BeZn2Ge3As6 (C2)

BeZn2Ge3As6 was built from ZnGeAs2 (P-4m2) by replacing 33.3% of the Zn by Cd in an ordered pattern, then replacing Cd by Be.

Structure relaxed by r2SCAN in a DFT program. Relaxed separately: PBEsol, the machine-learned potential SevenNet-0 and the hybrid HSEsol.

Computing times, on virtual CPUs of a shared AMD EPYC server
Method | k-points | One run
r2SCAN | 6×6×4 | 2.7 min on 1 CPU
PBEsol | 6×6×4 | 91 s on 1 CPU
r2SCAN+SOC | 6×6×4 | 87 s on 4 CPUs
HSE06 | 6×6×4 | 82 s on 8 CPUs
HSEsol | 6×6×4 | 85 s on 8 CPUs
SevenNet-0 | n/a | under 1 s on 1 CPU
One run is the wall time to compute the 12-atom cell from scratch, at fixed geometry with those k-points, plus any analysis of its bands, orbitals and charges, which differs between methods.

HSEsol is HSE06's screened hybrid on PBEsol in place of PBE. The density of states is a broadened average over interpolated bands, and can be 20% or more from the value at the Fermi level itself.

The crystal is monoclinic (C2). Its primitive cell in POSCAR format:
BeZn2Ge3As6
1.0
-3.938 3.938 0
0.0021 -3.9359 5.558
3.9387 3.9387 5.5614
Be Zn Ge As
1 2 3 6
Direct
0.001 0 0
0.3347 0.6707 0.327
0.664 0.3293 0.673
0.9974 0 0.5
0.3353 0.6677 0.8379
0.6677 0.3323 0.1621
0.2357 0.9973 0.2353
0.5761 0.6614 0.5817
0.9236 0.3125 0.9182
0.9147 0.3386 0.4183
0.2385 0.0027 0.7647
0.6111 0.6875 0.0818

Property | Method and value
Formation energy (eV/atom) | r2SCAN gives −0.217, PBEsol gives −0.120, SevenNet-0 gives −0.178
Volume per atom (Å³) | r2SCAN gives 21.55, PBEsol gives 21.38, SevenNet-0 gives 22.38, HSEsol gives 21.08
Bulk modulus (GPa) | PBEsol gives 71, SevenNet-0 gives 59
Density of states within 0.4 eV of E_F (states/eV per atom) | r2SCAN gives 0.04, PBEsol gives 0.08
Shear modulus (GPa) | PBEsol gives 43, SevenNet-0 gives 19
Debye temperature from elasticity (K) | PBEsol gives 340, SevenNet-0 gives 233

It has no band gap in r2SCAN, and the states at the Fermi level are mainly As p.

At 0 K, r2SCAN finds no imaginary vibration at the zone centre.